Mg5ZnSc3As6 (R3)

Mg5ZnSc3As6 was built from Mg2ScN2 (P-3m1) by replacing N by As, then replacing 16.7% of the Mg by Zn in an ordered pattern.

We optimised the atoms and lattice with plane-wave r2SCAN, keeping the symmetry. We then ran the hybrid HSE06 and the hybrid HISS on the result. For comparison we relaxed it with PBEsol.

Computing times, on virtual CPUs of a shared Intel Xeon server
Method | k-points | One run
r2SCAN | 5×5×5 | 2.5 min on 2 CPUs
PBEsol | 5×5×5 | 89 s on 2 CPUs
HSE06 | 5×5×5 | 3.9 min on 8 CPUs
HISS | 5×5×5 | 3.5 min on 8 CPUs
One run is the wall time to compute the 15-atom cell from scratch, at fixed geometry with those k-points, plus any analysis of its bands, orbitals and charges, which differs between methods.

HSE06 tends to make a metal's bands too wide and its moments too large, so a GGA is often nearer to measurement. HISS tends to make a metal's bands too wide and its moments too large, so a GGA is often nearer to measurement. HISS is a doubly range-separated hybrid on PBE, with exact exchange only at middle range. The density of states is a broadened average over interpolated bands, and can be 20% or more from the value at the Fermi level itself.

Property | Method and value
Formation energy (eV/atom) | r2SCAN gives −0.866, PBEsol gives −0.722
Volume per atom (Å³) | r2SCAN gives 20.68, PBEsol gives 20.26
Density of states within 0.4 eV of E_F (states/eV per atom) | r2SCAN gives 0.38, HSE06 gives 0.30, PBEsol gives 0.43, HISS gives 0.28

It has no band gap in r2SCAN, and the states at the Fermi level are mainly Sc d. It has none in HSE06 or HISS either.

data_Mg5ZnSc3As6
_symmetry_space_group_name_H-M 'R3'
_symmetry_Int_Tables_number 146
_cell_length_a 7.11
_cell_length_b 7.11
_cell_length_c 21.254
_cell_angle_alpha 90
_cell_angle_beta 90
_cell_angle_gamma 120
loop_
_atom_site_label
_atom_site_fract_x
_atom_site_fract_y
_atom_site_fract_z
As1 0 0 0.2844
As2 0 0 0.9178
As3 0 0 0.5819
As4 0.3308 0.0033 0.076
Zn1 0 0 0.1179
Mg1 0 0 0.7893
Mg2 0 0 0.4523
Mg3 0.0015 0.2868 0.2094
Sc1 0.3285 0.3183 0.0001